Relaxed structures: TaC

A uniaxial stress strained TaC along [111]. Positive strain is tensile. The atoms and the rest of the lattice relaxed, so that the only stress is the imposed one.

TaC (Fm-3m), -1% uniaxial strain along [111], relaxed in PBEsol (ABINIT):
{"group": "R-3m", "cell": {"a": 3.15, "c": 7.617}, "sites": [["C", "3b", 0, 0, 0.5], ["Ta", "3a", 0, 0, 0]]}

TaC (Fm-3m), -2% uniaxial strain along [111], relaxed in PBEsol (ABINIT):
{"group": "R-3m", "cell": {"a": 3.16, "c": 7.54}, "sites": [["C", "3b", 0, 0, 0.5], ["Ta", "3a", 0, 0, 0]]}

TaC (Fm-3m), -3% uniaxial strain along [111], relaxed in PBEsol (ABINIT):
{"group": "R-3m", "cell": {"a": 3.169, "c": 7.463}, "sites": [["C", "3b", 0, 0, 0.5], ["Ta", "3a", 0, 0, 0]]}

TaC (Fm-3m), -3% uniaxial strain along [111], other dimensions held, relaxed in PBEsol (ABINIT):
{"group": "R-3m", "cell": {"a": 3.141, "c": 7.463}, "sites": [["C", "3b", 0, 0, 0.5], ["Ta", "3a", 0, 0, 0]]}
